Ga3Al2P2Sb3 (I-4m2)

This crystal was derived from Ga3Al2As2Sb3 (I-4m2; itself made from GaSb by substitution) by replacing As by P.

We optimised the atoms and lattice with plane-wave PBEsol in VASP, keeping the symmetry. We then ran the hybrid HSE06 (VASP) on the result. For comparison we relaxed it with the machine-learned potential MACE-MPA-0.

Computing times, on virtual CPUs of a shared Intel Xeon server
Method | k-points | One run
PBEsol (VASP) | 7×7×7 | 4.8 min on 1 CPU
r2SCAN (VASP) | 7×7×7 | 3.7 min on 2 CPUs
TASK (VASP) | 7×7×7 | 3.3 min on 2 CPUs
revPBE0 (VASP) | 4×4×4 | 8.4 min on 16 CPUs
HSE06 (VASP) | 4×4×4 | 17 min on 16 CPUs
MACE-MPA-0 | n/a | under 1 s on 1 CPU
One run is the wall time to compute the 10-atom cell from scratch, at fixed geometry with those k-points, plus any analysis of its bands, orbitals and charges, which differs between methods.

Spin-orbit coupling is left out of the properties listed below, though the crystal holds Sb. The formation energy's elemental references include orthorhombic P.

Band gap (eV): PBEsol gives 0.19, HSE06 gives 0.91
Formation energy (eV/atom): PBEsol gives −0.198, MACE-MPA-0 gives −0.253
Volume per atom (Å³): PBEsol gives 25.15, MACE-MPA-0 gives 25.77
Bulk modulus (GPa): PBEsol gives 63, MACE-MPA-0 gives 61

The PBEsol gap is so narrow that the bands may be crossed or inverted. revPBE0 typically makes a semiconductor's gap 0.6 eV too wide. The hybrid revPBE0 in the program VASP disagrees on the band gap, giving 1.59 eV.

At 0 K, PBEsol finds no imaginary vibration at the zone centre.

The crystal is tetragonal (I-4m2). Its primitive cell in extended XYZ format, in Å:
10
Lattice="0 -4.1458 0 -4.1458 0 0 2.0729 -2.0729 -14.6309" pbc="T T T"
Al 0 -4.146 -11.444
Al -2.073 -2.073 -3.187
Ga 0 0 0
Ga 0 -4.146 -5.736
Ga -2.073 -2.073 -8.895
P -2.073 -4.146 -4.451
P -2.073 -4.146 -10.18
Sb 0 -2.073 -13.056
Sb 0 -2.073 -1.575
Sb 0 -2.073 -7.315